Relaxed structures: LiFeF3

Biaxial strain was applied to LiFeF3 in the (001) plane. Positive strain is tensile. Indices refer to the conventional cell of the ordered crystal (Cmc21). The atoms and the rest of the lattice relaxed, so that the only stress is the imposed one.

LiFeF3 (Cmc21), spin-polarized, relaxed in LDA (VASP):
{"group": "Cmc2_1", "cell": {"a": 2.717, "b": 14.814, "c": 4.845}, "sites": [["F", "4a", 0, 0.0505, 0.7622], ["F", "4a", 0, 0.2749, 0.2143], ["F", "4a", 0, 0.3981, 0.7154], ["Fe", "4a", 0, 0.1674, 0.9749], ["Li", "4a", 0, 0.4813, 0.0023]]}

LiFeF3 (Cmc21), -1.2% biaxial strain in the (001) plane, spin-polarized, relaxed in LDA (VASP):
{"group": "Cm", "cell": {"a": 14.637, "b": 2.685, "c": 4.895, "beta": 90.01}, "sites": [["F", "2a", 0.0499, 0, 0.7653], ["F", "2a", 0.1029, 0.5, 0.2176], ["F", "2a", 0.2231, 0.5, 0.7079], ["F", "2a", 0.2769, 0, 0.208], ["F", "2a", 0.3971, 0, 0.7178], ["F", "2a", 0.4501, 0.5, 0.2654], ["Fe", "2a", 0.1679, 0, 0.9745], ["Fe", "2a", 0.3321, 0.5, 0.4746], ["Li", "2a", 0.0194, 0.5, 0.5034], ["Li", "2a", 0.4806, 0, 0.0035]]}

LiFeF3 (Cmc21), +1.2% biaxial strain in the (001) plane, spin-polarized, relaxed in LDA (VASP):
{"group": "Cmc2_1", "cell": {"a": 2.75, "b": 14.993, "c": 4.795}, "sites": [["F", "4a", 0, 0.1012, 0.7867], ["F", "4a", 0, 0.2265, 0.2804], ["F", "4a", 0, 0.449, 0.7404], ["Fe", "4a", 0, 0.333, 0.5247], ["Li", "4a", 0, 0.0182, 0.4986]]}

LiFeF3 (Cmc21), +2.4% biaxial strain in the (001) plane, spin-polarized, relaxed in LDA (VASP):
{"group": "Cmc2_1", "cell": {"a": 2.783, "b": 15.17, "c": 4.743}, "sites": [["F", "4a", 0, 0.0514, 0.7571], ["F", "4a", 0, 0.272, 0.2253], ["F", "4a", 0, 0.3993, 0.7111], ["Fe", "4a", 0, 0.1666, 0.9752], ["Li", "4a", 0, 0.4821, 0.0003]]}

LiFeF3 (Cmc21), +2.4% biaxial strain in the (001) plane, other dimensions held, spin-polarized, relaxed in LDA (VASP):
{"group": "Cm", "cell": {"a": 15.17, "b": 2.783, "c": 4.844, "beta": 90.01}, "sites": [["F", "2a", 0.0526, 0, 0.2444], ["F", "2a", 0.0998, 0.5, 0.7947], ["F", "2a", 0.2298, 0.5, 0.2672], ["F", "2a", 0.2702, 0, 0.7672], ["F", "2a", 0.4002, 0, 0.2947], ["F", "2a", 0.4474, 0.5, 0.7444], ["Fe", "2a", 0.1669, 0, 0.0241], ["Fe", "2a", 0.3331, 0.5, 0.5241], ["Li", "2a", 0.0189, 0.5, 0.5004], ["Li", "2a", 0.481, 0, 0.0004]]}
